Relaxed structures: TiV3O8

In TiV3O8, one V atom in 6 (site 1 of 3) was replaced by Cr or Sb. All runs used one cell of 24 atoms, in which the atoms and the lattice relaxed.

TiV3O8 (Pm), spin-polarized, relaxed in r2SCAN:
{"group": "Pm", "cell": {"a": 5.756, "b": 3.671, "c": 8.903, "beta": 90.69}, "sites": [["O", "1a", 0.0522, 0, 0.0786], ["O", "1a", 0.2662, 0, 0.7759], ["O", "1a", 0.5605, 0, 0.4229], ["O", "1a", 0.7617, 0, 0.7287], ["O", "1b", 0.2298, 0.5, 0.2722], ["O", "1b", 0.4402, 0.5, 0.5829], ["O", "1b", 0.7322, 0.5, 0.2179], ["O", "1b", 0.9522, 0.5, 0.9187], ["Ti", "1b", 0.4945, 0.5, 0.3675], ["V", "1a", 0.0128, 0, 0.8671], ["V", "1a", 0.5078, 0, 0.6365], ["V", "1b", 0.99, 0.5, 0.1311]]}

TiV3O8 (Pm), spin-polarized, relaxed in PBEsol:
{"group": "Pm", "cell": {"a": 5.822, "b": 3.748, "c": 8.633, "beta": 90.61}, "sites": [["O", "1a", 0.0244, 0, 0.0831], ["O", "1a", 0.26, 0, 0.7618], ["O", "1a", 0.534, 0, 0.4194], ["O", "1a", 0.7567, 0, 0.7426], ["O", "1b", 0.2288, 0.5, 0.2667], ["O", "1b", 0.4767, 0.5, 0.5896], ["O", "1b", 0.7329, 0.5, 0.2216], ["O", "1b", 0.9869, 0.5, 0.9144], ["Ti", "1b", 0.4957, 0.5, 0.3657], ["V", "1a", 0.0075, 0, 0.8654], ["V", "1a", 0.504, 0, 0.6384], ["V", "1b", 0.9923, 0.5, 0.1314]]}

TiV3O8 (Pm), spin-polarized, relaxed in r2SCAN0:
{"group": "Pm", "cell": {"a": 5.758, "b": 3.628, "c": 8.916, "beta": 90.69}, "sites": [["O", "1a", 0.0659, 0, 0.0756], ["O", "1a", 0.243, 0, 0.7698], ["O", "1a", 0.5699, 0, 0.4255], ["O", "1a", 0.7391, 0, 0.734], ["O", "1b", 0.2532, 0.5, 0.2648], ["O", "1b", 0.4285, 0.5, 0.5792], ["O", "1b", 0.7557, 0.5, 0.2274], ["O", "1b", 0.9371, 0.5, 0.9218], ["Ti", "1b", 0.5048, 0.5, 0.3676], ["V", "1a", 0.0038, 0, 0.8681], ["V", "1a", 0.4988, 0, 0.6349], ["V", "1b", 0.0002, 0.5, 0.1312]]}

Cr substituting for V (site 1 of 3) in TiV3O8 (Pm), 1 in 6, spin-polarized, relaxed in r2SCAN:
24
Lattice="-5.363 3.6374 -0.0267 5.363 3.6374 0.0267 -0.0391 3.6374 -8.9322" pbc="T T T"
O 0.309 3.637 -8.158
O 0.211 7.275 -8.193
V -0.241 5.444 -7.773
V -0.241 9.106 -7.773
O -1.839 5.408 -7.242
O 3.524 5.504 -7.216
O 0.818 5.487 -6.234
O 0.818 9.063 -6.234
Ti -2.919 5.441 -5.661
Ti 2.444 5.471 -5.634
O -2.464 7.275 -5.246
O 2.903 7.275 -5.156
O -2.916 5.441 -3.689
O 2.447 5.471 -3.662
V 2.933 3.637 -3.287
V -2.55 3.637 -3.207
O -0.873 7.275 -2.778
O -0.971 3.637 -2.619
O -3.564 3.637 -1.839
O 1.792 3.637 -1.785
V 0.231 3.637 -1.17
Cr 0.112 7.275 -1.127
O -0.218 1.833 -0.75
O -0.218 5.442 -0.75

Cr substituting for V (site 1 of 3) in TiV3O8 (Pm), 1 in 6, spin-polarized, relaxed in PBEsol:
24
Lattice="-5.7112 3.6806 -0.0218 5.7112 3.6806 0.0218 -0.0341 3.6806 -8.843" pbc="T T T"
O 0.335 3.681 -8.12
O 0.194 7.361 -8.149
V -0.032 5.502 -7.698
V -0.032 9.22 -7.698
O -1.537 5.465 -6.918
O -1.537 9.258 -6.918
O 1.287 5.56 -6.451
O 1.287 9.162 -6.451
Ti -2.895 5.505 -5.616
Ti 2.816 5.536 -5.594
O -2.603 7.361 -5.145
O 3.097 7.361 -5.075
O -3.122 5.518 -3.671
O 2.589 5.523 -3.649
V -2.909 3.681 -3.167
V 2.874 3.681 -3.213
O -1.381 7.361 -2.435
O -1.404 3.681 -2.327
O -4.164 3.681 -2.011
O 1.481 3.681 -2.039
V 0.001 3.681 -1.195
Cr -0.038 7.361 -1.137
O -0.214 1.839 -0.73
O -0.214 5.522 -0.73

Cr substituting for V (site 1 of 3) in TiV3O8 (Pm), 1 in 6, spin-polarized, relaxed in r2SCAN0:
24
Lattice="-5.4169 3.6096 -0.0324 5.4169 3.6096 0.0324 -0.0488 3.6096 -8.9941" pbc="T T T"
O 0.305 7.219 -8.267
O 0.311 3.61 -8.24
V -0.195 5.412 -7.829
V -0.195 9.027 -7.829
O -1.737 5.4 -7.208
O 3.68 5.429 -7.176
O 0.944 5.439 -6.334
O 0.944 8.999 -6.334
Ti -2.904 5.395 -5.701
Ti 2.513 5.434 -5.668
O -2.493 7.219 -5.25
O 2.944 7.219 -5.176
O -2.971 5.38 -3.732
O 2.446 5.449 -3.699
V 2.916 3.61 -3.313
V -2.638 3.61 -3.224
O -0.979 7.219 -2.789
O -1.124 3.61 -2.609
O -3.685 3.61 -1.939
O 1.697 3.61 -1.854
V 0.2 3.61 -1.159
Cr 0.024 7.219 -1.126
O -0.294 1.838 -0.736
O -0.294 5.381 -0.736
